Relaxed structures: SrNb2O6

Biaxial strain was applied to SrNb2O6 in the (0001) plane. Positive strain is tensile. Indices refer to the conventional cell of the ordered crystal (P-31m). The atoms and the rest of the lattice relaxed, so that the only stress is the imposed one.

SrNb2O6 (P-31m), unstable to distortion according to a learned potential, relaxed in PBEsol (VASP):
{"group": "P-31m", "cell": {"a": 5.29, "c": 5.28}, "sites": [["Nb", "2d", "1/3", "2/3", 0.5], ["O", "6k", 0, 0.3803, 0.2925], ["Sr", "1a", 0, 0, 0]]}

SrNb2O6 (P-31m), -0.8% biaxial strain in the (0001) plane, relaxed in HSE06 (VASP):
{"group": "P-31m", "cell": {"a": 5.249, "c": 5.38}, "sites": [["Nb", "2d", "1/3", "2/3", 0.5], ["O", "6k", 0, 0.3811, 0.2964], ["Sr", "1a", 0, 0, 0]]}

SrNb2O6 (P-31m), -0.8% biaxial strain in the (0001) plane, relaxed in PBEsol (VASP):
{"group": "P-31m", "cell": {"a": 5.248, "c": 5.328}, "sites": [["Nb", "2d", "1/3", "2/3", 0.5], ["O", "6k", 0, 0.3786, 0.2932], ["Sr", "1a", 0, 0, 0]]}

SrNb2O6 (P-31m), -0.8% biaxial strain in the (0001) plane, relaxed in r2SCAN (VASP):
{"group": "P-31m", "cell": {"a": 5.274, "c": 5.348}, "sites": [["Nb", "2d", "1/3", "2/3", 0.5], ["O", "6k", 0, 0.3804, 0.2938], ["Sr", "1a", 0, 0, 0]]}

SrNb2O6 (P-31m), -1.6% biaxial strain in the (0001) plane, relaxed in HSE06 (VASP):
{"group": "P-31m", "cell": {"a": 5.207, "c": 5.424}, "sites": [["Nb", "2d", "1/3", "2/3", 0.5], ["O", "6k", 0, 0.3794, 0.297], ["Sr", "1a", 0, 0, 0]]}

SrNb2O6 (P-31m), -1.6% biaxial strain in the (0001) plane, relaxed in PBEsol (VASP):
{"group": "P-31m", "cell": {"a": 5.206, "c": 5.377}, "sites": [["Nb", "2d", "1/3", "2/3", 0.5], ["O", "6k", 0, 0.3768, 0.294], ["Sr", "1a", 0, 0, 0]]}

SrNb2O6 (P-31m), -1.6% biaxial strain in the (0001) plane, relaxed in r2SCAN (VASP):
{"group": "P-31m", "cell": {"a": 5.232, "c": 5.396}, "sites": [["Nb", "2d", "1/3", "2/3", 0.5], ["O", "6k", 0, 0.3786, 0.2946], ["Sr", "1a", 0, 0, 0]]}

SrNb2O6 (P-31m), -2.4% biaxial strain in the (0001) plane, relaxed in HSE06 (VASP):
{"group": "P-31m", "cell": {"a": 5.165, "c": 5.469}, "sites": [["Nb", "2d", "1/3", "2/3", 0.5], ["O", "6k", 0, 0.3775, 0.2977], ["Sr", "1a", 0, 0, 0]]}

SrNb2O6 (P-31m), -2.4% biaxial strain in the (0001) plane, relaxed in PBEsol (VASP):
{"group": "P-31m", "cell": {"a": 5.163, "c": 5.426}, "sites": [["Nb", "2d", "1/3", "2/3", 0.5], ["O", "6k", 0, 0.3749, 0.2948], ["Sr", "1a", 0, 0, 0]]}

SrNb2O6 (P-31m), -2.4% biaxial strain in the (0001) plane, relaxed in r2SCAN (VASP):
{"group": "P-31m", "cell": {"a": 5.189, "c": 5.445}, "sites": [["Nb", "2d", "1/3", "2/3", 0.5], ["O", "6k", 0, 0.3767, 0.2954], ["Sr", "1a", 0, 0, 0]]}

SrNb2O6 (P-31m), -2.4% biaxial strain in the (0001) plane, other dimensions held, relaxed in HSE06 (VASP):
{"group": "P-31m", "cell": {"a": 5.165, "c": 5.337}, "sites": [["Nb", "2d", "1/3", "2/3", 0.5], ["O", "6k", 0, 0.3786, 0.2933], ["Sr", "1a", 0, 0, 0]]}

SrNb2O6 (P-31m), -2.4% biaxial strain in the (0001) plane, other dimensions held, relaxed in PBEsol (VASP):
{"group": "P-31m", "cell": {"a": 5.163, "c": 5.28}, "sites": [["Nb", "2d", "1/3", "2/3", 0.5], ["O", "6k", 0, 0.3766, 0.2896], ["Sr", "1a", 0, 0, 0]]}

SrNb2O6 (P-31m), -2.4% biaxial strain in the (0001) plane, other dimensions held, relaxed in r2SCAN (VASP):
{"group": "P-31m", "cell": {"a": 5.189, "c": 5.301}, "sites": [["Nb", "2d", "1/3", "2/3", 0.5], ["O", "6k", 0, 0.3784, 0.2904], ["Sr", "1a", 0, 0, 0]]}
